Relaxed structures: LiBr

In LiBr, one Br atom in 27 was replaced by S or Se. All runs used one cell of 54 atoms, in which the atoms and the lattice relaxed.

LiBr (F-43m), relaxed in r2SCAN (our DFT code):
{"group": "F-43m", "cell": {"a": 5.848}, "sites": [["Br", "4d", 0.25, 0.25, 0.75], ["Li", "4a", 0, 0, 0]]}

LiBr (F-43m), relaxed in r2SCAN+rVV10 (our DFT code):
{"group": "F-43m", "cell": {"a": 5.805}, "sites": [["Br", "4d", 0.25, 0.25, 0.75], ["Li", "4a", 0, 0, 0]]}

LiBr (F-43m), relaxed in HSE06 (VASP):
{"group": "F-43m", "cell": {"a": 5.853}, "sites": [["Br", "4d", 0.25, 0.25, 0.75], ["Li", "4a", 0, 0, 0]]}

S substituting for Br in LiBr (F-43m), 1 in 27, spin-polarized, relaxed in r2SCAN (our DFT code):
{"group": "F-43m", "cell": {"a": 17.519}, "sites": [["Br", "16e", 0.0834, 0.0834, 0.0834], ["Br", "16e", 0.0834, 0.0834, 0.4166], ["Br", "24g", 0.0834, 0.25, 0.25], ["Br", "48h", 0.0837, 0.0837, 0.75], ["Li", "4a", 0, 0, 0], ["Li", "16e", 0.1667, 0.1667, 0.3333], ["Li", "16e", 0.1686, 0.1686, 0.6686], ["Li", "24f", 0, 0, 0.3334], ["Li", "48h", 0.0001, 0.1667, 0.8333], ["S", "4d", 0.25, 0.25, 0.75]]}

S substituting for Br in LiBr (F-43m), 1 in 27, spin-polarized, relaxed in PBEsol (our DFT code):
{"group": "F-43m", "cell": {"a": 17.395}, "sites": [["Br", "16e", 0.0834, 0.0834, 0.0834], ["Br", "16e", 0.0834, 0.0834, 0.4166], ["Br", "24g", 0.0833, 0.25, 0.25], ["Br", "48h", 0.0838, 0.0838, 0.7499], ["Li", "4a", 0, 0, 0], ["Li", "16e", 0.1667, 0.1667, 0.3333], ["Li", "16e", 0.1689, 0.1689, 0.6689], ["Li", "24f", 0, 0, 0.3333], ["Li", "48h", 0.0002, 0.1667, 0.8333], ["S", "4d", 0.25, 0.25, 0.75]]}

S substituting for Br in LiBr (F-43m), 1 in 27, spin-polarized, relaxed in r2SCAN+rVV10 (our DFT code):
{"group": "F-43m", "cell": {"a": 17.392}, "sites": [["Br", "16e", 0.0834, 0.0834, 0.0834], ["Br", "16e", 0.0834, 0.0834, 0.4166], ["Br", "24g", 0.0833, 0.25, 0.25], ["Br", "48h", 0.0837, 0.0837, 0.75], ["Li", "4a", 0, 0, 0], ["Li", "16e", 0.1667, 0.1667, 0.3333], ["Li", "16e", 0.1686, 0.1686, 0.6686], ["Li", "24f", 0, 0, 0.3333], ["Li", "48h", 0.0001, 0.1667, 0.8333], ["S", "4d", 0.25, 0.25, 0.75]]}

Se substituting for Br in LiBr (F-43m), 1 in 27, spin-polarized, relaxed in r2SCAN (our DFT code):
{"group": "F-43m", "cell": {"a": 17.553}, "sites": [["Br", "16e", 0.0833, 0.0833, 0.4167], ["Br", "16e", 0.0834, 0.0834, 0.0834], ["Br", "24g", 0.0834, 0.25, 0.25], ["Br", "48h", 0.0829, 0.0829, 0.7502], ["Li", "4a", 0, 0, 0], ["Li", "16e", 0.1651, 0.1651, 0.6651], ["Li", "16e", 0.1667, 0.1667, 0.3333], ["Li", "24f", 0, 0, 0.3335], ["Li", "48h", 0.0001, 0.1667, 0.1667], ["Se", "4d", 0.25, 0.25, 0.75]]}

Se substituting for Br in LiBr (F-43m), 1 in 27, spin-polarized, relaxed in PBEsol (our DFT code):
{"group": "F-43m", "cell": {"a": 17.428}, "sites": [["Br", "16e", 0.0833, 0.0833, 0.4167], ["Br", "16e", 0.0834, 0.0834, 0.0834], ["Br", "24g", 0.0834, 0.25, 0.25], ["Br", "48h", 0.0829, 0.0829, 0.7502], ["Li", "4a", 0, 0, 0], ["Li", "16e", 0.1652, 0.1652, 0.6652], ["Li", "16e", 0.1667, 0.1667, 0.3333], ["Li", "24f", 0, 0, 0.3335], ["Li", "48h", 0.0001, 0.1667, 0.1667], ["Se", "4d", 0.25, 0.25, 0.75]]}

Se substituting for Br in LiBr (F-43m), 1 in 27, spin-polarized, relaxed in r2SCAN+rVV10 (our DFT code):
{"group": "F-43m", "cell": {"a": 17.425}, "sites": [["Br", "16e", 0.0833, 0.0833, 0.4167], ["Br", "16e", 0.0834, 0.0834, 0.0834], ["Br", "24g", 0.0834, 0.25, 0.25], ["Br", "48h", 0.0829, 0.0829, 0.7502], ["Li", "4a", 0, 0, 0], ["Li", "16e", 0.1651, 0.1651, 0.6651], ["Li", "16e", 0.1667, 0.1667, 0.3333], ["Li", "24f", 0, 0, 0.3336], ["Li", "48h", 0.0001, 0.1667, 0.1667], ["Se", "4d", 0.25, 0.25, 0.75]]}
